Relaxed structures: Sc2In

Films of Sc2In with (10-10) faces were cut to different thicknesses. Each has the bulk's composition, and bare surfaces. The in-plane lattice was held at the bulk's, and all atoms relaxed.

The (10-10) surface of Sc2In (P63/mmc), 4.3 Å film, relaxed in PBEsol (Quantum ESPRESSO):
6
Lattice="4.9878 0 0 0 6.1954 0 0 0 15.8819" pbc="T T F"
Sc 0 4.647 6.403
In 0 1.549 6.651
Sc 2.494 0 7.941
Sc 2.494 3.098 7.941
In 0 4.647 9.231
Sc 0 1.549 9.479

The (10-10) surface of Sc2In (P63/mmc), 8.6 Å film, relaxed in PBEsol (Quantum ESPRESSO):
12
Lattice="4.9878 0 0 0 6.1954 0 0 0 20.2048" pbc="T T F"
Sc 0 4.647 6.484
In 0 1.549 6.582
Sc 2.494 0.016 7.885
Sc 2.494 3.082 7.885
Sc 0 1.549 9.409
In 0 4.647 9.37
In 2.494 1.549 10.835
Sc 2.494 4.647 10.796
Sc 0 3.113 12.32
Sc 0 6.18 12.32
In 2.494 4.647 13.622
Sc 2.494 1.549 13.721

The (10-10) surface of Sc2In (P63/mmc), 13.0 Å film, relaxed in PBEsol (Quantum ESPRESSO):
18
Lattice="4.9878 0 0 0 6.1954 0 0 0 24.5277" pbc="T T F"
Sc 0 4.647 6.511
In 0 1.549 6.566
Sc 2.494 0.015 7.889
Sc 2.494 3.083 7.889
Sc 0 1.549 9.384
In 0 4.647 9.398
In 2.494 1.549 10.847
Sc 2.494 4.647 10.794
Sc 0 0 12.264
Sc 0 3.098 12.264
Sc 2.494 1.549 13.733
In 2.494 4.647 13.68
In 0 1.549 15.13
Sc 0 4.647 15.144
Sc 2.494 3.113 16.639
Sc 2.494 6.18 16.639
Sc 0 1.549 18.017
In 0 4.647 17.961

The (10-10) surface of Sc2In (P63/mmc), 17.3 Å film, relaxed in PBEsol (Quantum ESPRESSO):
24
Lattice="4.9878 0 0 0 6.1954 0 0 0 28.8506" pbc="T T F"
Sc 0 4.647 6.507
In 0 1.549 6.565
Sc 2.494 0.014 7.894
Sc 2.494 3.084 7.894
Sc 0 1.549 9.382
In 0 4.647 9.396
In 2.494 1.549 10.841
Sc 2.494 4.647 10.808
Sc 0 3.1 12.264
Sc 0 6.193 12.264
Sc 2.494 1.549 13.718
In 2.494 4.647 13.7
Sc 0 4.647 15.133
In 0 1.549 15.151
Sc 2.494 0.002 16.586
Sc 2.494 3.095 16.586
Sc 0 1.549 18.043
In 0 4.647 18.01
In 2.494 1.549 19.454
Sc 2.494 4.647 19.469
Sc 0 3.112 20.956
Sc 0 6.181 20.956
Sc 2.494 1.549 22.343
In 2.494 4.647 22.285
